Relaxed structures: InTe

Sheets with different numbers of (0001) layers were taken from layered InTe, stacked as in the bulk. Each sheet stands free in vacuum, and its atoms and in-plane lattice relaxed.

InTe (R-3m), relaxed in HSE06+D3 (VASP):
{"group": "R-3m", "cell": {"a": 4.33, "c": 27.064}, "sites": [["In", "6c", 0, 0, 0.0514], ["Te", "6c", 0, 0, 0.2318]]}

InTe (R-3m), relaxed in vdW-DF2 (VASP):
{"group": "R-3m", "cell": {"a": 4.574, "c": 27.585}, "sites": [["In", "6c", 0, 0, 0.0528], ["Te", "6c", 0, 0, 0.2304]]}

InTe (R-3m), relaxed in r2SCAN+D4+SOC (our DFT code):
{"group": "R-3m", "cell": {"a": 4.335, "c": 26.903}, "sites": [["In", "6c", 0, 0, 0.0517], ["Te", "6c", 0, 0, 0.2308]]}

A sheet of InTe (R-3m), 1 layer, relaxed in HSE06+D3 (VASP):
4
Lattice="4.3285 0 0 -2.1642 3.7486 0 0 0 18.6169" pbc="T T F"
Te 2.164 1.25 6.556
In 0 0 7.917
In 0 0 10.7
Te 0 2.499 12.061

A sheet of InTe (R-3m), 1 layer, relaxed in rVV10 (our DFT code):
4
Lattice="4.3961 0 0 -2.1981 3.8072 0 0 0 18.6169" pbc="T T F"
Te 2.198 1.269 6.495
In 0 0 7.896
In 0 0 10.721
Te 0 2.538 12.122

A sheet of InTe (R-3m), 1 layer, relaxed in r2SCAN+D3(BJ) (our DFT code):
4
Lattice="4.3224 0 0 -2.1612 3.7433 0 0 0 18.6169" pbc="T T F"
Te 2.161 1.248 6.546
In 0 0 7.92
In 0 0 10.697
Te 0 2.496 12.071

A sheet of InTe (R-3m), 1 layer, relaxed in vdW-DF2 (VASP):
4
Lattice="4.549 0 0 -2.2745 3.9396 0 0 0 18.6169" pbc="T T F"
Te 2.275 1.313 6.463
In 0 0 7.857
In 0 0 10.76
Te 0 2.626 12.154

A sheet of InTe (R-3m), 1 layer, relaxed in r2SCAN+D4+SOC (our DFT code):
4
Lattice="4.3293 0 0 -2.1647 3.7493 0 0 0 18.6169" pbc="T T F"
Te 2.165 1.25 6.547
In 0 0 7.919
In 0 0 10.698
Te 0 2.5 12.07

A sheet of InTe (R-3m), 2 layers, relaxed in HSE06+D3 (VASP):
8
Lattice="4.33 0 0 -2.165 3.7499 0 0 0 27.4665" pbc="T T F"
Te 2.165 1.25 6.46
In 0 0 7.82
In 0 0 10.602
Te 0 2.5 11.96
Te 0 0 15.506
In 0 2.5 16.864
In 0 2.5 19.647
Te 2.165 1.25 21.007

A sheet of InTe (R-3m), 2 layers, relaxed in rVV10 (our DFT code):
8
Lattice="4.4035 0 0 -2.2017 3.8135 0 0 0 27.4665" pbc="T T F"
Te 2.202 1.271 6.487
In 0 0 7.883
In 0 0 10.71
Te 0 2.542 12.113
Te 0 0 15.354
In 0 2.542 16.756
In 0 2.542 19.583
Te 2.202 1.271 20.98

A sheet of InTe (R-3m), 2 layers, relaxed in r2SCAN+D3(BJ) (our DFT code):
8
Lattice="4.3235 0 0 -2.1617 3.7443 0 0 0 27.4665" pbc="T T F"
Te 2.162 1.248 6.51
In 0 0 7.882
In 0 0 10.66
Te 0 2.496 12.032
Te 0 0 15.435
In 0 2.496 16.807
In 0 2.496 19.584
Te 2.162 1.248 20.957

A sheet of InTe (R-3m), 2 layers, relaxed in vdW-DF2 (VASP):
8
Lattice="4.5588 0 0 -2.2794 3.948 0 0 0 27.4665" pbc="T T F"
Te 2.279 1.316 6.278
In 0 0 7.666
In 0 0 10.576
Te 0 2.632 11.968
Te 0 0 15.498
In 0 2.632 16.891
In 0 2.632 19.801
Te 2.279 1.316 21.188

A sheet of InTe (R-3m), 2 layers, relaxed in r2SCAN+D4+SOC (our DFT code):
8
Lattice="4.3318 0 0 -2.1659 3.7515 0 0 0 27.4665" pbc="T T F"
Te 2.166 1.25 6.484
In 0 0 7.854
In 0 0 10.634
Te 0 2.501 12.004
Te 0 0 15.463
In 0 2.501 16.833
In 0 2.501 19.612
Te 2.166 1.25 20.983

A sheet of InTe (R-3m), 3 layers, relaxed in HSE06+D3 (VASP):
12
Lattice="4.3313 0 0 -2.1656 3.751 0 0 0 36.3161" pbc="T T F"
Te 2.166 1.25 6.397
In 0 0 7.755
In 0 0 10.537
Te 0 2.501 11.893
Te 0 0 15.413
In 0 2.501 16.768
In 0 2.501 19.548
Te 2.166 1.25 20.903
Te 0 2.501 24.423
In 2.166 1.25 25.779
In 2.166 1.25 28.561
Te 0 0 29.92

A sheet of InTe (R-3m), 3 layers, relaxed in rVV10 (our DFT code):
12
Lattice="4.4106 0 0 -2.2053 3.8197 0 0 0 36.3161" pbc="T T F"
Te 2.205 1.273 6.53
In 0 0 7.922
In 0 0 10.747
Te 0 2.546 12.145
Te 0 0 15.35
In 0 2.546 16.746
In 0 2.546 19.57
Te 2.205 1.273 20.966
Te 0 2.546 24.171
In 2.205 1.273 25.569
In 2.205 1.273 28.394
Te 0 0 29.786

A sheet of InTe (R-3m), 3 layers, relaxed in r2SCAN+D3(BJ) (our DFT code):
12
Lattice="4.324 0 0 -2.162 3.7447 0 0 0 36.3161" pbc="T T F"
Te 2.162 1.248 6.473
In 0 0 7.846
In 0 0 10.623
Te 0 2.496 11.995
Te 0 0 15.399
In 0 2.496 16.77
In 0 2.496 19.546
Te 2.162 1.248 20.917
Te 0 2.496 24.321
In 2.162 1.248 25.693
In 2.162 1.248 28.47
Te 0 0 29.843

A sheet of InTe (R-3m), 3 layers, relaxed in vdW-DF2 (VASP):
12
Lattice="4.5657 0 0 -2.2828 3.954 0 0 0 36.3161" pbc="T T F"
Te 2.283 1.318 6.136
In 0 0 7.52
In 0 0 10.426
Te 0 2.636 11.815
Te 0 0 15.317
In 0 2.636 16.704
In 0 2.636 19.612
Te 2.283 1.318 21
Te 0 2.636 24.501
In 2.283 1.318 25.89
In 2.283 1.318 28.797
Te 0 0 30.181

A sheet of InTe (R-3m), 3 layers, relaxed in r2SCAN+D4+SOC (our DFT code):
12
Lattice="4.3327 0 0 -2.1664 3.7522 0 0 0 36.3161" pbc="T T F"
Te 2.166 1.251 6.416
In 0 0 7.786
In 0 0 10.566
Te 0 2.501 11.936
Te 0 0 15.398
In 0 2.501 16.768
In 0 2.501 19.548
Te 2.166 1.251 20.918
Te 0 2.501 24.38
In 2.166 1.251 25.75
In 2.166 1.251 28.53
Te 0 0 29.9
